Relaxed structures: TaNbVN3

In TaNbVN3, one Ta atom in 4 was replaced by Mo, Hf or Bi. All runs used one cell of 24 atoms, in which the atoms and the lattice relaxed.

TaNbVN3 (R3), relaxed in r2SCAN (VASP):
{"group": "R3", "cell": {"a": 5.005, "c": 8.419}, "sites": [["N", "9b", 0.0027, 0.3349, 0.0001], ["Nb", "3a", 0, 0, 0.8305], ["Ta", "3a", 0, 0, 0.1689], ["V", "3a", 0, 0, 0.5004]]}

TaNbVN3 (R3), relaxed in PBE (VASP):
{"group": "R3", "cell": {"a": 5.022, "c": 8.445}, "sites": [["N", "9b", 0.0025, 0.3351, 0.0001], ["Nb", "3a", 0, 0, 0.8306], ["Ta", "3a", 0, 0, 0.1688], ["V", "3a", 0, 0, 0.5004]]}

Mo substituting for Ta in TaNbVN3 (R3), 1 in 4, relaxed in r2SCAN (VASP):
{"group": "R3", "cell": {"a": 9.987, "c": 8.394}, "sites": [["Mo", "3a", 0, 0, 0.1682], ["N", "9b", 0.0001, 0.3342, 0.3333], ["N", "9b", 0.0006, 0.8332, 0.6668], ["N", "9b", 0.1661, 0.1652, 0.3326], ["N", "9b", 0.1671, 0.6687, 0.6677], ["Nb", "3a", 0, 0, 0.8318], ["Nb", "9b", 0.0021, 0.5014, 0.8306], ["Ta", "9b", 0.0005, 0.4998, 0.1688], ["V", "3a", 0, 0, 0.4995], ["V", "9b", 0.1668, 0.8322, 0.8337]]}

Mo substituting for Ta in TaNbVN3 (R3), 1 in 4, relaxed in PBE (VASP):
{"group": "R3", "cell": {"a": 10.021, "c": 8.418}, "sites": [["Mo", "3a", 0, 0, 0.168], ["N", "9b", 0.0007, 0.8333, 0.6668], ["N", "9b", 0.0009, 0.3334, 0.6666], ["N", "9b", 0.166, 0.1649, 0.3325], ["N", "9b", 0.1671, 0.6685, 0.6678], ["Nb", "3a", 0, 0, 0.8319], ["Nb", "9b", 0.002, 0.5014, 0.8307], ["Ta", "9b", 0.0005, 0.4998, 0.1687], ["V", "3a", 0, 0, 0.4996], ["V", "9b", 0.1669, 0.8323, 0.8337]]}

Hf substituting for Ta in TaNbVN3 (R3), 1 in 4, relaxed in r2SCAN (VASP):
{"group": "R3", "cell": {"a": 10.05, "c": 8.419}, "sites": [["Hf", "3a", 0, 0, 0.1697], ["N", "9b", 0.0007, 0.833, 0.6666], ["N", "9b", 0.0008, 0.3351, 0.3335], ["N", "9b", 0.0014, 0.8332, 0.3361], ["N", "9b", 0.165, 0.6673, 0.6638], ["Nb", "3a", 0, 0, 0.8302], ["Nb", "9b", 0.1672, 0.8327, 0.1636], ["Ta", "9b", 0.1663, 0.8327, 0.5024], ["V", "3a", 0, 0, 0.501], ["V", "9b", 0.002, 0.5015, 0.5003]]}

Hf substituting for Ta in TaNbVN3 (R3), 1 in 4, relaxed in PBE (VASP):
{"group": "R3", "cell": {"a": 10.084, "c": 8.446}, "sites": [["Hf", "3a", 0, 0, 0.1695], ["N", "9b", 0.0006, 0.335, 0.3336], ["N", "9b", 0.0008, 0.8333, 0.6666], ["N", "9b", 0.0012, 0.8329, 0.3361], ["N", "9b", 0.1646, 0.6671, 0.6638], ["Nb", "3a", 0, 0, 0.8304], ["Nb", "9b", 0.1672, 0.8326, 0.1638], ["Ta", "9b", 0.1663, 0.8327, 0.5023], ["V", "3a", 0, 0, 0.5009], ["V", "9b", 0.0019, 0.5016, 0.5003]]}

Bi substituting for Ta in TaNbVN3 (R3), 1 in 4, relaxed in r2SCAN (VASP):
{"group": "R3", "cell": {"a": 10.099, "c": 8.587}, "sites": [["Bi", "3a", 0, 0, 0.1709], ["N", "9b", 0.0009, 0.8247, 0.3517], ["N", "9b", 0.001, 0.3359, 0.3346], ["N", "9b", 0.0035, 0.8238, 0.9803], ["N", "9b", 0.1656, 0.6667, 0.3328], ["Nb", "3a", 0, 0, 0.8261], ["Nb", "9b", 0.0013, 0.5008, 0.8322], ["Ta", "9b", 0.0001, 0.5002, 0.1692], ["V", "3a", 0, 0, 0.5061], ["V", "9b", 0.0025, 0.5033, 0.4982]]}

Bi substituting for Ta in TaNbVN3 (R3), 1 in 4, relaxed in PBE (VASP):
{"group": "R3", "cell": {"a": 10.142, "c": 8.609}, "sites": [["Bi", "3a", 0, 0, 0.1706], ["N", "9b", 0.0006, 0.8241, 0.3515], ["N", "9b", 0.0012, 0.3362, 0.3348], ["N", "9b", 0.004, 0.8236, 0.9804], ["N", "9b", 0.166, 0.6667, 0.3327], ["Nb", "3a", 0, 0, 0.8263], ["Nb", "9b", 0.0012, 0.5005, 0.8323], ["Ta", "9b", 0.1665, 0.8332, 0.5024], ["V", "3a", 0, 0, 0.5059], ["V", "9b", 0.0024, 0.5033, 0.4982]]}
